Relaxed structures: MgBe4SSe4

In MgBe4SSe4, one S atom in 5 was replaced by P, Br or Sb. All runs used one cell of 50 atoms, in which the atoms and the lattice relaxed.

MgBe4SSe4 (Imm2), relaxed in r2SCAN:
{"group": "Imm2", "cell": {"a": 3.684, "b": 3.702, "c": 26.705}, "sites": [["Be", "2a", 0, 0, 0.1071], ["Be", "2a", 0, 0, 0.2988], ["Be", "2a", 0, 0, 0.7031], ["Be", "2a", 0, 0, 0.8947], ["Mg", "2a", 0, 0, 0.4958], ["S", "2b", 0, 0.5, 0.4375], ["Se", "2b", 0, 0.5, 0.0598], ["Se", "2b", 0, 0.5, 0.2511], ["Se", "2b", 0, 0.5, 0.6553], ["Se", "2b", 0, 0.5, 0.8468]]}

P substituting for S in MgBe4SSe4 (Imm2), 1 in 5, spin-polarized, relaxed in r2SCAN:
50
Lattice="-7.3875 3.6825 0 -3.6941 -7.3657 0 5.5408 1.8416 13.4265" pbc="T T T"
Se -3.724 -5.528 1.631
Se -7.36 -1.841 1.63
Se -3.722 -1.842 1.63
Se -7.358 1.845 1.631
Se -3.694 1.841 1.593
Be -7.383 -3.691 2.883
Be -3.707 -3.683 2.897
Be -7.374 0 2.897
Be -3.699 0.008 2.883
Be 0 0 2.9
Se -5.547 -3.686 4.183
Se -1.847 -3.683 4.168
Se -5.534 0.002 4.183
Se -1.852 0.001 4.173
Se -5.536 3.682 4.173
Be -1.846 -5.524 5.451
Be -5.541 -1.842 5.462
Be -1.848 -1.842 5.451
Be -5.537 1.843 5.461
Be -1.85 1.84 5.461
Se -7.393 -1.843 6.737
Se -3.689 -1.84 6.737
Se -0.002 -1.845 6.729
Se -3.694 1.841 6.747
Se 0.002 1.845 6.729
Be -3.681 -3.681 8.017
Be -0.013 -3.685 8.017
Be -3.696 -0.002 8.027
Be 0 0 8.001
Be -3.691 3.684 8.027
Se -1.847 -3.683 9.316
Se -5.563 -0.016 9.289
Se -1.833 -0.008 9.283
Se 1.833 0.008 9.283
Se -1.824 3.698 9.289
Be -5.541 -1.842 10.599
Be -1.856 -1.828 10.6
Be 1.804 -1.845 10.568
Be -1.804 1.845 10.568
Be 1.856 1.828 10.6
P -3.694 1.841 11.613
S -0.037 -1.858 11.741
S 0.037 1.858 11.741
S -3.704 -1.754 11.756
S 3.704 1.754 11.756
Mg 0.002 -3.719 13.298
Mg 0 0 13.298
Mg -0.002 3.719 13.298
Mg 3.695 -0.071 13.411
Mg -3.695 0.071 13.411

P substituting for S in MgBe4SSe4 (Imm2), 1 in 5, spin-polarized, relaxed in PBEsol:
50
Lattice="-7.3357 3.6568 0 -3.6683 -7.3145 0 5.502 1.8288 13.3766" pbc="T T T"
Se -3.695 -5.491 1.642
Se -7.309 -1.83 1.641
Se -3.695 -1.828 1.641
Se -7.309 1.833 1.642
Se -3.668 1.828 1.604
Be -7.331 -3.666 2.882
Be -3.681 -3.658 2.895
Be -7.323 0 2.895
Be -3.673 0.008 2.882
Be 0 0 2.9
Se -5.508 -3.66 4.176
Se -1.834 -3.657 4.16
Se -5.496 0.002 4.176
Se -1.84 0.001 4.166
Se -5.496 3.655 4.166
Be -1.833 -5.486 5.434
Be -5.502 -1.829 5.447
Be -1.836 -1.829 5.434
Be -5.498 1.83 5.445
Be -1.838 1.827 5.445
Se -7.341 -1.831 6.713
Se -3.663 -1.826 6.713
Se -0.003 -1.832 6.704
Se -3.668 1.828 6.723
Se 0.003 1.832 6.704
Be -3.655 -3.656 7.983
Be -0.013 -3.658 7.983
Be -3.671 0 7.997
Be 0 0 7.969
Be -3.665 3.657 7.997
Se -5.525 -0.014 9.247
Se -1.82 -0.007 9.243
Se 1.82 0.007 9.243
Se -1.811 3.67 9.247
Se -1.834 -3.657 9.272
Be 1.787 -1.832 10.533
Be -1.787 1.832 10.533
Be -5.502 -1.829 10.552
Be -1.849 -1.815 10.553
Be 1.849 1.815 10.553
P -3.668 1.828 11.554
S -0.042 -1.848 11.678
S -3.68 -1.741 11.687
S 3.68 1.741 11.687
S 0.042 1.848 11.678
Mg 0.006 -3.697 13.248
Mg 0 0 13.247
Mg -0.006 3.697 13.248
Mg 3.667 -0.085 13.347
Mg -3.667 0.085 13.347

Br substituting for S in MgBe4SSe4 (Imm2), 1 in 5, relaxed in r2SCAN:
50
Lattice="-7.4284 3.7008 0 -3.7117 -7.3967 0 5.5701 1.8479 13.3948" pbc="T T T"
Mg -9.288 -1.986 0.026
Mg -1.852 -1.71 0.026
Se -3.748 -5.547 1.627
Se -3.741 -1.851 1.627
Se -7.399 -1.845 1.627
Se -7.392 1.851 1.627
Se -3.714 1.85 1.597
Be -7.417 -3.704 2.885
Be -3.715 -3.7 2.9
Be -7.425 0.004 2.9
Be -3.723 0.008 2.885
Be 0 0 2.898
Se -5.569 -3.698 4.172
Se -1.856 -3.698 4.167
Se -5.571 0.002 4.172
Se -1.862 -0.001 4.162
Se -5.566 3.702 4.162
Be -1.853 -5.552 5.44
Be -1.859 -1.845 5.44
Be -1.854 1.848 5.437
Be -5.574 1.853 5.437
Be -5.57 -1.848 5.45
Se -7.43 -1.859 6.728
Se 0.001 -1.853 6.711
Se -3.71 -1.837 6.728
Se -3.714 1.85 6.715
Se -0.001 1.853 6.711
Be -3.697 -3.692 7.983
Be -0.015 -3.704 7.983
Be -3.719 0.023 7.99
Be 0 0 7.965
Be -3.71 3.678 7.99
Se -1.856 -3.698 9.276
Se -5.59 -0.01 9.273
Se -1.849 -0.003 9.266
Se 1.849 0.003 9.266
Se -1.838 3.711 9.273
Be 1.476 -1.852 10.378
Be -1.476 1.852 10.378
Be -1.908 -1.854 10.573
Be -5.57 -1.848 10.601
Be 1.908 1.854 10.573
S -3.734 -1.839 11.72
S -0.096 -1.847 11.72
S 0.096 1.847 11.72
S 3.734 1.839 11.72
Br -3.714 1.85 11.806
Mg -0.005 -3.7 13.283
Mg 0 0 13.291
Mg 0.005 3.7 13.283

Br substituting for S in MgBe4SSe4 (Imm2), 1 in 5, relaxed in PBEsol:
50
Lattice="-7.3697 3.6766 0 -3.6829 -7.3492 0 5.5263 1.8363 13.3396" pbc="T T T"
Mg -9.214 -1.979 0.025
Mg -1.838 -1.694 0.025
Se -3.723 -5.51 1.637
Se -7.338 -1.831 1.639
Se -3.715 -1.842 1.639
Se -7.329 1.838 1.637
Se -3.685 1.838 1.608
Be -7.36 -3.681 2.883
Be -3.685 -3.677 2.899
Be -7.367 0.004 2.899
Be -3.693 0.008 2.883
Be 0 0 2.894
Se -5.527 -3.675 4.163
Se -1.841 -3.675 4.159
Se -5.526 0.002 4.163
Se -1.847 -0.002 4.152
Se -5.523 3.679 4.152
Be -1.839 -5.516 5.423
Be -5.526 -1.836 5.432
Be -1.844 -1.833 5.423
Be -5.529 1.842 5.42
Be -1.841 1.835 5.42
Se -7.371 -1.845 6.699
Se -3.681 -1.828 6.699
Se 0.001 -1.84 6.685
Se -3.685 1.838 6.688
Se -0.001 1.84 6.685
Be -3.669 -3.671 7.948
Be -0.014 -3.678 7.948
Be 0 0 7.933
Be -3.689 0.018 7.953
Be -3.681 3.659 7.953
Se -1.841 -3.675 9.232
Se -5.543 -0.014 9.225
Se -1.836 -0.008 9.219
Se 1.836 0.008 9.219
Se -1.827 3.69 9.225
Be 1.517 -1.84 10.354
Be -1.517 1.84 10.354
Be -5.526 -1.836 10.544
Be -1.887 -1.842 10.519
Be 1.887 1.842 10.519
S -3.702 -1.825 11.649
S 3.702 1.825 11.649
S -0.088 -1.835 11.655
Br -3.685 1.838 11.7
S 0.088 1.835 11.655
Mg -0.007 -3.678 13.222
Mg 0 0 13.232
Mg 0.007 3.678 13.222

Sb substituting for S in MgBe4SSe4 (Imm2), 1 in 5, spin-polarized, relaxed in r2SCAN:
50
Lattice="-7.4314 3.6927 0 -3.7151 -7.3843 0 5.5732 1.8458 13.5173" pbc="T T T"
Mg -9.292 -1.949 0.141
Mg -1.854 -1.743 0.141
Se -3.716 1.846 1.592
Se -3.793 -5.556 1.69
Se -7.359 -1.86 1.684
Se -3.787 -1.832 1.684
Se -7.354 1.864 1.69
Be -7.41 -3.712 2.921
Be -3.732 -3.692 2.94
Be -7.414 0 2.94
Be -3.736 0.021 2.921
Be 0 0 2.967
Se -5.577 -3.701 4.227
Se -1.858 -3.692 4.196
Se -5.569 0.009 4.227
Se -1.873 -0.001 4.212
Se -5.558 3.693 4.212
Be -1.853 -5.54 5.484
Be -5.573 -1.846 5.503
Be -1.862 -1.845 5.484
Be -1.861 1.842 5.501
Be -5.57 1.851 5.501
Se -7.439 -1.855 6.77
Se -0.001 -1.855 6.754
Se -3.707 -1.836 6.77
Se -3.716 1.846 6.786
Se 0.001 1.855 6.754
Be -3.693 -3.68 8.041
Be -0.022 -3.705 8.041
Be 0 0 8.011
Be -3.722 0.008 8.068
Be -3.709 3.685 8.068
Se -5.623 -0.025 9.317
Se -1.829 -0.018 9.303
Se 1.829 0.018 9.303
Se -1.808 3.717 9.317
Se -1.858 -3.692 9.35
Be -1.908 -1.835 10.647
Be 1.645 -1.845 10.551
Be -1.645 1.845 10.551
Be 1.908 1.835 10.647
Be -5.573 -1.846 10.659
S -3.746 -1.788 11.831
S -0.119 -1.847 11.794
Sb -3.716 1.846 11.759
S 0.119 1.847 11.794
S 3.746 1.788 11.831
Mg 0.011 -3.688 13.372
Mg 0 0 13.374
Mg -0.011 3.688 13.372

Sb substituting for S in MgBe4SSe4 (Imm2), 1 in 5, spin-polarized, relaxed in PBEsol:
50
Lattice="-7.379 3.6642 0 -3.689 -7.3276 0 5.534 1.8317 13.469" pbc="T T T"
Mg -9.226 -1.919 0.14
Mg -1.842 -1.745 0.14
Se -3.69 1.832 1.597
Se -3.77 -5.514 1.704
Se -7.301 -1.845 1.697
Se -3.767 -1.819 1.697
Se -7.298 1.851 1.704
Be -7.358 -3.687 2.92
Be -3.706 -3.664 2.941
Be -7.362 0 2.941
Be -3.71 0.023 2.92
Be 0 0 2.97
Se -5.539 -3.673 4.221
Se -1.845 -3.664 4.189
Se -5.529 0.01 4.221
Se -1.862 -0.001 4.204
Se -5.517 3.665 4.204
Be -1.839 -5.497 5.469
Be -5.534 -1.832 5.489
Be -1.85 -1.831 5.469
Be -5.529 1.838 5.487
Be -1.85 1.827 5.487
Se -7.387 -1.843 6.748
Se -3.681 -1.821 6.748
Se -0.001 -1.84 6.729
Se 0.001 1.84 6.729
Se -3.69 1.832 6.763
Be -3.665 -3.653 8.008
Be -0.024 -3.674 8.008
Be -3.697 0.009 8.04
Be 0 0 7.978
Be -3.682 3.655 8.04
Se -1.845 -3.664 9.31
Se -5.585 -0.024 9.277
Se -1.816 -0.017 9.263
Se 1.816 0.017 9.263
Se -1.794 3.688 9.277
Be 1.621 -1.831 10.508
Be -1.621 1.831 10.508
Be -5.534 -1.832 10.612
Be -1.904 -1.82 10.599
Be 1.904 1.82 10.599
S -0.125 -1.836 11.731
Sb -3.69 1.832 11.691
S 0.125 1.836 11.731
S -3.723 -1.762 11.765
S 3.723 1.762 11.765
Mg 0.017 -3.666 13.319
Mg 0 0 13.321
Mg -0.017 3.666 13.319
